Relaxed structures: La8RuIrPt2

In La8RuIrPt2, one Pt atom in 8 was replaced by Ga, Ag or Au. All runs used one cell of 48 atoms, in which the atoms and the lattice relaxed.

La8RuIrPt2 (P2/m), relaxed in PBEsol:
{"group": "P2/m", "cell": {"a": 6.735, "b": 8.498, "c": 6.765, "beta": 91.14}, "sites": [["Ir", "1b", 0, 0.5, 0], ["La", "2m", 0.3389, 0, 0.2539], ["La", "2n", 0.3415, 0.5, 0.257], ["La", "4o", 0.159, 0.2462, 0.7772], ["Pt", "2l", 0.5, 0.2492, 0.5], ["Ru", "1a", 0, 0, 0]]}

La8RuIrPt2 (P2/m), relaxed in r2SCAN:
{"group": "P2/m", "cell": {"a": 6.667, "b": 8.663, "c": 6.957, "beta": 91.98}, "sites": [["Ir", "1b", 0, 0.5, 0], ["La", "2m", 0.3574, 0, 0.2531], ["La", "2n", 0.3603, 0.5, 0.2546], ["La", "4o", 0.1447, 0.2466, 0.7788], ["Pt", "2l", 0.5, 0.2497, 0.5], ["Ru", "1a", 0, 0, 0]]}

La8RuIrPt2 (P2/m), relaxed in HSE06:
{"group": "P2/m", "cell": {"a": 6.756, "b": 8.611, "c": 6.96, "beta": 91.9}, "sites": [["Ir", "1b", 0, 0.5, 0], ["La", "2m", 0.3534, 0, 0.2547], ["La", "2n", 0.3567, 0.5, 0.2565], ["La", "4o", 0.1469, 0.2466, 0.7809], ["Pt", "2l", 0.5, 0.2496, 0.5], ["Ru", "1a", 0, 0, 0]]}

La8RuIrPt2 (P2/m), relaxed in HSEsol:
{"group": "P2/m", "cell": {"a": 6.509, "b": 8.61, "c": 6.912, "beta": 92.51}, "sites": [["Ir", "1b", 0, 0.5, 0], ["La", "2m", 0.368, 0, 0.2487], ["La", "2n", 0.3701, 0.5, 0.2511], ["La", "4o", 0.1348, 0.2463, 0.7745], ["Pt", "2l", 0.5, 0.2497, 0.5], ["Ru", "1a", 0, 0, 0]]}

Ga substituting for Pt in La8RuIrPt2 (P2/m), 1 in 8, relaxed in PBEsol:
48
Lattice="6.4506 8.5138 6.8112 -6.4506 8.5138 -6.8112 -6.8037 -8.5138 6.8768" pbc="T T T"
Pt -3.225 6.36 -3.406
Ga -3.225 10.624 -3.406
La -2.285 4.244 -1.705
La -8.902 4.283 -1.701
La -5.608 2.094 -1.568
La -2.298 8.397 -1.578
La -2.332 12.882 -1.595
La -5.596 6.423 -1.53
Ir -6.613 4.258 0.005
Ru 0.019 8.522 0.023
Ir -0.005 12.775 0.023
La -7.668 2.093 1.518
La -10.956 -0.117 1.643
La -0.955 2.103 1.593
La -7.656 6.407 1.592
La -1.035 6.401 1.569
La -1.047 10.607 1.584
La -1.048 14.948 1.572
La -4.339 0.024 1.699
La -4.316 4.241 1.715
La -4.376 8.492 1.759
Pt -3.402 -2.084 3.438
Pt -3.402 2.126 3.438
Pt -3.402 6.357 3.438
Pt 3.225 6.416 3.406
Pt -3.402 10.642 3.438
Pt 3.225 10.635 3.406
La -2.428 8.492 5.118
La 4.178 8.523 5.127
La -2.465 0.024 5.178
La -2.488 4.241 5.162
La -5.757 -6.421 5.292
La -5.756 -2.08 5.305
La -5.848 2.103 5.284
La -5.768 6.401 5.308
La 0.852 6.407 5.285
La 0.864 2.093 5.359
Ru -0.16 8.507 6.804
Ir -6.799 -4.253 6.854
Ru -0.193 -0.006 6.884
Ir -0.191 4.258 6.871
La -1.196 2.094 8.444
La -1.208 6.423 8.407
La -4.471 -4.146 8.472
La -4.531 0.01 8.561
La -4.519 4.244 8.582
La 2.099 4.283 8.578
Ru -0.372 0.008 13.665

Ga substituting for Pt in La8RuIrPt2 (P2/m), 1 in 8, relaxed in HSE06:
48
Lattice="6.4706 8.659 6.9352 -6.4706 8.659 -6.9352 -6.8953 -8.659 7.0688" pbc="T T T"
Pt -3.235 6.438 -3.468
Ga -3.235 10.817 -3.468
La -2.345 4.303 -1.755
La -9.028 4.349 -1.708
La -2.377 13.138 -1.66
La -2.359 8.515 -1.646
La -5.708 2.134 -1.519
La -5.695 6.513 -1.497
Ru 0.02 8.658 0.02
Ir 0 12.99 0.018
Ir -6.691 4.328 0.053
Ru -6.68 8.655 0.092
La -7.735 2.131 1.571
La -0.926 2.138 1.592
La -7.68 6.535 1.622
La -1.006 6.512 1.572
La -1.036 10.79 1.567
La -1.02 15.194 1.571
La -11.007 -0.144 1.779
La -4.339 0.025 1.795
La -4.327 4.313 1.807
La -4.362 8.634 1.837
Pt -3.448 -2.128 3.534
Pt -3.448 2.168 3.534
Pt -3.448 6.461 3.534
Pt 3.235 6.557 3.468
Pt -3.448 10.821 3.534
Pt 3.235 10.822 3.468
La -2.533 8.634 5.232
La 4.138 8.688 5.199
La -2.557 0.025 5.274
La -2.568 4.313 5.262
La 0.784 6.535 5.447
La -5.86 -6.528 5.502
La -5.876 -2.124 5.498
La -5.97 2.138 5.477
La 0.839 2.131 5.498
La -5.89 6.512 5.497
Ru 6.451 8.658 6.915
Ir -0.204 4.328 7.016
Ru -0.216 8.655 6.977
Ir -6.895 -4.328 7.051
La -1.187 2.134 8.588
La -1.201 6.513 8.566
La -4.518 -4.18 8.729
La -4.562 0.03 8.805
La -4.55 4.303 8.824
La 2.132 4.349 8.777

Ag substituting for Pt in La8RuIrPt2 (P2/m), 1 in 8, relaxed in PBEsol:
48
Lattice="6.5176 8.4866 6.8048 -6.5176 8.4866 -6.8048 -6.8551 -8.4866 6.8525" pbc="T T T"
Pt -3.259 6.373 -3.402
Ag -3.259 10.592 -3.402
La -2.287 4.241 -1.718
La -8.958 4.26 -1.718
La -5.621 2.087 -1.569
La -2.264 8.392 -1.587
La -2.308 12.825 -1.603
La -5.614 6.422 -1.526
Ir -6.655 4.251 -0.017
Ru -0.017 8.486 -0.007
Ir -0.002 12.733 0.006
Ru -13.356 -0.001 0.055
La -7.71 2.089 1.467
La -1.086 10.575 1.543
La -11.109 -0.094 1.635
La -1.01 2.092 1.582
La -7.749 6.374 1.563
La -1.069 6.385 1.559
La -1.073 14.887 1.56
La -4.393 0.013 1.699
La -4.367 4.23 1.71
La -4.428 8.47 1.749
Pt -3.428 -2.091 3.426
Pt -3.428 2.116 3.426
Pt -3.428 6.345 3.426
Pt 3.259 6.368 3.402
Pt -3.428 10.603 3.426
Pt 3.259 10.597 3.402
La -2.489 4.23 5.142
La -2.427 8.47 5.103
La 4.246 8.481 5.107
La -2.462 0.013 5.154
La -5.769 -6.398 5.31
La -5.783 -2.086 5.293
La -5.845 2.092 5.271
La -5.786 6.385 5.294
La 0.894 6.374 5.289
La 0.855 2.089 5.385
Ir -6.853 -4.24 6.847
Ru -0.152 8.5 6.796
Ru -0.186 0.014 6.861
Ir -0.2 4.251 6.869
La -1.234 2.087 8.421
La -1.241 6.422 8.379
La -4.547 -4.148 8.455
La -4.583 -0.006 8.55
La -4.568 4.241 8.57
La 2.103 4.26 8.571

Ag substituting for Pt in La8RuIrPt2 (P2/m), 1 in 8, relaxed in HSE06:
48
Lattice="6.4848 8.6286 6.9328 -6.4848 8.6286 -6.9328 -6.9346 -8.6286 7.0906" pbc="T T T"
Pt -3.242 6.458 -3.466
Ag -3.242 10.779 -3.466
La -2.36 4.302 -1.754
La -9.058 4.333 -1.699
La -2.344 8.512 -1.63
La -2.371 13.065 -1.642
La -5.705 2.121 -1.538
La -5.696 6.515 -1.48
Ir -6.679 4.32 0.034
Ir 0.002 4.316 0.002
Ru -0.024 8.623 -0.011
Ir -0.002 12.945 -0.002
Ru -13.395 -0.006 0.169
La -7.675 2.126 1.528
La -1.045 10.755 1.542
La -0.941 2.127 1.608
La -7.718 6.49 1.631
La -1.023 6.493 1.568
La -1.017 15.13 1.572
La -11.075 -0.116 1.787
La -4.332 0.011 1.801
La -4.319 4.305 1.811
La -4.372 8.614 1.845
Pt -3.467 -2.131 3.545
Pt -3.467 2.156 3.545
Pt -3.467 6.45 3.545
Pt 3.242 6.489 3.466
Pt -3.467 10.786 3.545
Pt 3.242 10.776 3.466
La -2.563 8.614 5.246
La 4.141 8.632 5.196
La -2.603 0.011 5.29
La -2.616 4.305 5.279
La -5.89 -6.502 5.548
La -5.917 -2.127 5.518
La -5.993 2.127 5.483
La -5.912 6.493 5.522
La 0.783 6.49 5.46
La 0.74 2.126 5.563
Ru -0.204 8.644 6.967
Ru -0.246 0.015 7.057
Ir -0.256 4.32 7.057
La -1.23 2.121 8.629
La -1.239 6.515 8.571
La -4.564 -4.192 8.733
La -4.59 0.003 8.827
La -4.574 4.302 8.844
La 2.124 4.333 8.79

Au substituting for Pt in La8RuIrPt2 (P2/m), 1 in 8, relaxed in PBEsol:
48
Lattice="6.5432 8.4918 6.7923 -6.5432 8.4918 -6.7923 -6.8669 -8.4918 6.8261" pbc="T T T"
Pt -3.272 6.366 -3.396
Au -3.272 10.605 -3.396
La -2.274 4.24 -1.723
La -8.971 4.26 -1.728
La -5.623 2.088 -1.552
La -2.263 8.417 -1.631
La -2.302 12.814 -1.643
La -5.622 6.413 -1.518
Ru -13.394 0 0.045
Ir -6.683 4.25 -0.012
Ru -0.016 8.492 -0.011
Ir -0.006 12.74 0.002
La -7.757 2.091 1.472
La -7.781 6.389 1.547
La -1.081 6.393 1.541
La -1.102 10.582 1.524
La -1.084 14.897 1.544
La -1.039 2.093 1.56
La -11.147 -0.075 1.665
La -4.427 0.011 1.704
La -4.401 4.235 1.717
La -4.455 8.478 1.746
Pt -3.433 -2.097 3.413
Pt -3.433 2.117 3.413
Pt -3.433 6.354 3.413
Pt 3.272 6.382 3.396
Pt -3.433 10.61 3.413
Pt 3.272 10.604 3.396
La -2.44 0.011 5.122
La -2.466 4.235 5.109
La -2.412 8.478 5.08
La 4.287 8.491 5.089
La -5.765 -6.402 5.302
La -5.783 -2.087 5.282
La -5.828 2.093 5.266
La -5.786 6.393 5.285
La 0.914 6.389 5.279
La 0.89 2.091 5.354
Ir -6.861 -4.243 6.824
Ru -0.176 0.008 6.837
Ir -0.184 4.25 6.838
Ru -0.148 8.5 6.781
La -1.245 6.413 8.344
La -1.244 2.088 8.378
La -4.565 -4.17 8.469
La -4.61 -0.001 8.529
La -4.593 4.24 8.549
La 2.104 4.26 8.555

Au substituting for Pt in La8RuIrPt2 (P2/m), 1 in 8, relaxed in r2SCAN:
48
Lattice="6.3124 8.7226 6.9082 -6.3124 8.7226 -6.9082 -6.7774 -8.7226 7.0897" pbc="T T T"
Pt -3.156 6.518 -3.454
Au -3.156 10.901 -3.454
La -2.36 4.347 -1.718
La -2.354 8.633 -1.651
La -2.378 13.175 -1.659
La -8.904 4.375 -1.646
La -5.616 2.146 -1.54
La -5.608 6.572 -1.494
Ir 0.004 4.363 0.014
Ru -0.021 8.72 -0.017
Ir -6.528 4.363 0.063
Ru -13.069 -0.002 0.199
La -7.465 2.146 1.595
La -0.892 2.15 1.625
La -0.951 6.572 1.588
La -0.969 10.873 1.558
La -0.949 15.291 1.587
La -7.479 6.576 1.671
La -10.735 -0.089 1.833
La -4.174 0.008 1.791
La -4.166 4.354 1.801
La -4.195 8.712 1.819
Pt -3.389 -2.163 3.545
Pt -3.389 2.181 3.545
Pt -3.389 6.525 3.545
Pt 3.156 6.565 3.454
Pt -3.389 10.905 3.545
Pt 3.156 10.899 3.454
La 3.965 8.732 5.203
La -2.604 0.008 5.299
La -2.612 4.354 5.289
La -2.582 8.712 5.271
La 0.702 6.576 5.419
La -5.809 -6.572 5.531
La -5.829 -2.154 5.503
La 0.688 2.146 5.494
La -5.885 2.15 5.465
La -5.827 6.572 5.502
Ru -0.247 0.01 7.031
Ir -0.249 4.363 7.027
Ru -0.218 8.733 6.967
Ir -6.781 4.363 7.076
La -1.162 2.146 8.63
La -1.169 6.572 8.584
La -4.399 -4.27 8.749
La 2.126 4.375 8.735
La -4.43 0.009 8.795
La -4.417 4.347 8.808

Au substituting for Pt in La8RuIrPt2 (P2/m), 1 in 8, relaxed in HSE06:
48
Lattice="6.5038 8.6265 6.9292 -6.5038 8.6265 -6.9292 -6.9325 -8.6265 7.0666" pbc="T T T"
Pt -3.252 6.455 -3.465
Au -3.252 10.779 -3.465
La -2.358 4.301 -1.758
La -9.073 4.328 -1.706
La -2.351 8.54 -1.671
La -2.376 13.03 -1.683
La -5.709 2.122 -1.523
La -5.706 6.503 -1.483
Ir -6.701 4.316 0.04
Ru -0.021 8.624 -0.01
Ir -0.006 12.941 -0.003
Ru -13.415 -0.003 0.147
La -7.708 2.125 1.543
La -1.043 10.752 1.536
La -0.97 2.128 1.582
La -7.727 6.498 1.617
La -1.022 6.494 1.556
La -1.018 15.126 1.56
La -11.085 -0.086 1.808
La -4.35 0.009 1.8
La -4.337 4.306 1.811
La -4.378 8.614 1.833
Pt -3.466 -2.136 3.533
Pt -3.466 2.155 3.533
Pt -3.466 6.454 3.533
Pt 3.252 6.489 3.465
Pt -3.466 10.782 3.533
Pt 3.252 10.776 3.465
La -2.554 8.614 5.234
La 4.162 8.632 5.188
La -2.583 0.009 5.267
La -2.595 4.306 5.256
La 0.795 6.498 5.449
La -5.89 -6.501 5.53
La -5.915 -2.127 5.506
La -5.962 2.128 5.484
La 0.775 2.125 5.524
La -5.911 6.494 5.511
Ru -0.23 0.008 7.032
Ir -0.231 4.316 7.026
Ru -0.199 8.635 6.964
Ir -6.926 -4.312 7.07
La -1.227 6.503 8.549
La -1.223 2.122 8.589
La -4.557 -4.223 8.75
La -4.59 0.006 8.808
La -4.574 4.301 8.824
La 2.141 4.328 8.773
